Relaxed structures: BaSrHfZrO6

The Zr and Hf atoms of BaSrHfZrO6 were arranged in different patterns on the sites that they share. All patterns used one cell of 20 atoms with 4 of these sites, and the atoms and the lattice relaxed.

BaSrHfZrO6 (P42/mmc), unstable to distortion according to a learned potential, relaxed in PBEsol:
{"group": "P4_2/mmc", "cell": {"a": 5.861, "c": 8.288}, "sites": [["Ba", "2c", 0, 0.5, 0], ["Hf", "2f", 0.5, 0.5, 0.25], ["O", "2a", 0, 0, 0], ["O", "2b", 0.5, 0.5, 0], ["O", "8n", 0.2508, 0.2508, 0.25], ["Sr", "2d", 0, 0.5, 0.5], ["Zr", "2e", 0, 0, 0.25]]}

BaSrHfZrO6 (P4/nmm), unstable to distortion according to a learned potential, relaxed in PBEsol:
{"group": "P4/nmm", "origin": 2, "cell": {"a": 5.861, "c": 8.289}, "sites": [["Ba", "2c", 0.25, 0.25, 0.2498], ["Hf", "2a", 0.25, 0.75, 0], ["O", "4d", 0, 0, 0], ["O", "4e", 0, 0, 0.5], ["O", "4f", 0.25, 0.75, 0.249], ["Sr", "2c", 0.25, 0.25, 0.7513], ["Zr", "2b", 0.25, 0.75, 0.5]]}
